Relaxed structures: InGaP2

The amount of Sn in InGaP2 was varied, by putting it in place of one In atom (site 1 of 2) in cells of 32 and 16 atoms. In each cell the atoms and the lattice relaxed.

Sn substituting for In (site 1 of 2) in InGaP2 (Cm), 12.5% Sn, relaxed in r2SCAN (VASP):
32
Lattice="-6.6454 -6.003 -0.0113 -5.4339 1.9845 -6.918 7.8618 -2.0231 -6.9392" pbc="T T T"
Ga -1.244 -4.035 -12.18
P 1.131 -0.041 -11.847
In -4.84 -4.043 -10.419
Sn 1.775 -2.061 -10.419
P -2.32 -4.023 -10.077
P 4.315 -2.018 -10.087
P -2.334 -0.018 -10.062
In -1.785 -6.016 -8.617
In -8.418 -4.018 -8.625
In -1.792 -2.018 -8.618
P 0.713 -6.025 -8.103
P -5.921 -4.023 -8.104
P 0.704 -2.005 -8.047
Ga -5.41 -6 -6.859
Ga 1.23 -4.037 -6.87
Ga -5.397 -2.017 -6.913
Ga -5.401 1.971 -6.888
P -3.075 -6.022 -6.405
P -9.724 -4.012 -6.415
P 3.562 -4.018 -6.418
P -3.079 -2.018 -6.406
Ga -2.448 -0.009 -5.255
Ga -2.441 -4.019 -5.24
Ga 4.192 -2.028 -5.236
P -0.093 -4.029 -4.907
P -6.738 -2.029 -4.948
P -0.107 -0.003 -4.892
In -6.071 -4.017 -3.485
In 0.579 -2.017 -3.511
P -3.549 -4.004 -3.151
In -2.999 -2.014 -1.69
P -0.498 -2 -1.19

Sn substituting for In (site 1 of 2) in InGaP2 (Cm), 12.5% Sn, relaxed in PBEsol (VASP):
32
Lattice="-6.621 -5.9841 -0.0021 -5.4096 1.984 -6.8956 7.8215 -1.9933 -6.9043" pbc="T T T"
Ga -1.246 -3.988 -12.118
P 1.121 -0.013 -11.796
In -4.829 -4.003 -10.366
Sn 1.765 -2.024 -10.378
P -2.321 -3.988 -10.025
P 4.287 -1.986 -10.039
P -2.329 0.003 -10.018
In -1.792 -5.971 -8.567
In -8.389 -3.986 -8.579
In -1.79 -1.989 -8.581
P 0.696 -5.997 -8.062
P -5.903 -3.996 -8.06
P 0.702 -1.993 -8.029
Ga -5.374 -1.995 -6.882
Ga -5.375 1.966 -6.866
Ga -5.389 -5.971 -6.831
Ga 1.22 -4.018 -6.843
P -3.067 -5.989 -6.365
P -9.684 -3.987 -6.38
P 3.54 -3.985 -6.38
P -3.065 -1.999 -6.378
Ga -2.436 -3.99 -5.213
Ga 4.167 -2.003 -5.207
Ga -2.439 0.002 -5.238
P -0.097 -4.005 -4.886
P -6.708 -2.019 -4.915
P -0.105 0 -4.879
In -6.046 -4.007 -3.465
In 0.572 -2.003 -3.493
P -3.536 -3.983 -3.13
In -2.994 -2.001 -1.674
P -0.501 -1.993 -1.184

Sn substituting for In (site 1 of 2) in InGaP2 (Cm), 25% Sn, relaxed in r2SCAN (VASP):
16
Lattice="6.6132 2.0033 -0.0171 0.0015 8.0082 -0.0083 -1.2172 3.9968 6.9784" pbc="T T T"
Ga 0.037 7.987 0.033
Ga 0.021 4.022 0.051
P 2.344 4.004 0.527
P 2.357 8.007 0.509
Ga 2.965 1.998 1.69
Ga 2.964 6.01 1.683
P 5.322 5.994 2.003
P 5.329 10.029 1.974
In 5.995 4.002 3.443
Sn 5.912 8.02 3.463
P 1.861 6.004 3.792
P 1.899 9.999 3.797
In 2.4 8.005 5.28
In 2.417 12.002 5.256
P 4.916 12.005 5.763
P 4.881 7.996 5.869

Sn substituting for In (site 1 of 2) in InGaP2 (Cm), 25% Sn, relaxed in PBEsol (VASP):
16
Lattice="6.5964 1.9953 -0.0173 0.0007 7.9787 -0.0085 -1.2148 3.9819 6.9442" pbc="T T T"
Ga 0.04 7.955 0.03
Ga 0.023 4.009 0.051
P 2.339 3.988 0.523
P 2.352 7.977 0.504
Ga 2.957 1.99 1.681
Ga 2.956 5.987 1.672
P 5.306 5.971 1.994
P 5.314 9.995 1.964
In 5.98 3.988 3.428
Sn 5.899 7.992 3.45
P 1.857 5.98 3.774
P 1.891 9.962 3.778
In 2.41 11.957 5.231
In 2.391 7.974 5.252
P 4.9 11.959 5.733
P 4.863 7.965 5.839
